Relaxed structures: GeBiSbTe4

In a sheet of GeBiSbTe4, a fraction x of the Te atoms was replaced by Se. Every composition used one cell of 7 atoms with 4 of these sites, and the atoms and the in-plane lattice relaxed.

A sheet of GeBiSbTe3Se, relaxed in PBE (VASP):
7
Lattice="4.2683 0 0 -2.1341 3.6964 0 0 0 23.721" pbc="T T F"
Te 0 0 6.573
Sb 2.134 1.232 8.293
Se 0 2.464 10.097
Ge 0 0 11.605
Te 2.134 1.232 13.321
Bi 0 2.464 15.489
Te 0 0 17.288

A sheet of GeBiSbTe2Se2, relaxed in PBE (VASP):
7
Lattice="4.2178 0 0 -2.1089 3.6527 0 0 0 23.721" pbc="T T F"
Se 0 0 6.498
Sb 2.109 1.218 7.949
Te 0 2.435 10.015
Ge 0 0 11.759
Te 2.109 1.218 13.508
Bi 0 2.435 15.7
Se 0 0 17.236

A sheet of GeBiSbTeSe3, relaxed in PBE (VASP):
7
Lattice="4.1547 0 0 -2.0774 3.5981 0 0 0 23.448" pbc="T T F"
Se 0 0 6.421
Sb 2.077 1.199 7.91
Te 0 2.399 10.006
Ge 0 0 11.778
Se 2.077 1.199 13.352
Bi 0 2.399 15.339
Se 0 0 16.913

A sheet of GeBiSbSe4, relaxed in PBE (VASP):
7
Lattice="4.0903 0 0 -2.0451 3.5423 0 0 0 23.1751" pbc="T T F"
Se 0 0 6.464
Sb 2.045 1.181 7.994
Se 0 2.362 9.898
Ge 0 0 11.492
Se 2.045 1.181 13.094
Bi 0 2.362 15.111
Se 0 0 16.72
